Crystal record: Cu3Ag3O2 (P1)

Cu3Ag3O2 was derived from Ag3O (P-31m) by replacing 50% of the Ag by Cu in an ordered pattern.

Method
The geometry is from r2SCAN (our DFT code, 500 eV cutoff). Values from PBEsol (our DFT code), the machine-learned potential MACE-MPA-0 and the hybrid HSE06 (our DFT code) follow a separate relaxation.

Computing times, on virtual CPUs of a shared AMD EPYC server
Method | k-points | One run
r2SCAN (our DFT code) | 8×8×7 | 4.4 min on 1 CPU
r2SCAN (VASP) | 8×8×7 | not given
PBEsol (our DFT code) | 8×8×7 | 3.3 min on 1 CPU
r2SCAN+D4 (our DFT code) | 8×8×7 | 2.8 min on 1 CPU
HSEsol (our DFT code) | 8×8×7 | 3.6 min on 8 CPUs
HSE06 (our DFT code) | 8×8×7 | 3 min on 8 CPUs
MACE-MPA-0 | n/a | under 1 s on 1 CPU
One run is the wall time to compute the 8-atom cell from scratch, at fixed geometry with those k-points, plus any analysis of its bands, orbitals and charges, which differs between methods.

HSE06 tends to make a metal's bands too wide and its moments too large, so a GGA is often nearer to measurement. The density of states is a broadened average over interpolated bands, and can be 20% or more from the value at the Fermi level itself.

Properties
Property | r2SCAN | PBEsol | MACE-MPA-0 | HSE06
Formation energy (eV/atom) | −0.172 | −0.110 | −0.151 | −0.070
Volume per atom (Å³) | 13.00 | 12.69 | 13.42 | 13.32
Bulk modulus (GPa) | n/a | 132 | 102 | n/a
Density of states within 0.4 eV of E_F (states/eV per atom) | 0.26 | 0.30 | n/a | n/a
Shear modulus (GPa) | n/a | 33 | 27 | n/a
Debye temperature from elasticity (K) | n/a | 277 | 252 | n/a

It has no band gap in r2SCAN, and the states at the Fermi level are mainly Cu d and O p.

Stability
At 0 K, PBEsol finds no imaginary vibration at the zone centre. Its r2SCAN energy of mixing from Ag3O and Cu3O in the P-31m structure is +26 meV/atom.

Structure
data_Cu3Ag3O2
_symmetry_space_group_name_H-M 'P1'
_symmetry_Int_Tables_number 1
_cell_length_a 4.722
_cell_length_b 4.965
_cell_length_c 5.054
_cell_angle_alpha 62.18
_cell_angle_beta 89.45
_cell_angle_gamma 83.62
loop_
_atom_site_label
_atom_site_fract_x
_atom_site_fract_y
_atom_site_fract_z
O1 0.0309 0.686 0.7109
O2 0.0213 0.3265 0.3243
Cu1 0.2743 0.0059 0.6847
Ag1 0.7056 0.9942 0.3193
Cu2 0.2599 0.3107 0.9923
Cu3 0.7241 0.674 0.9908
Ag2 0.275 0.7044 0.2801
Ag3 0.7089 0.2983 0.6976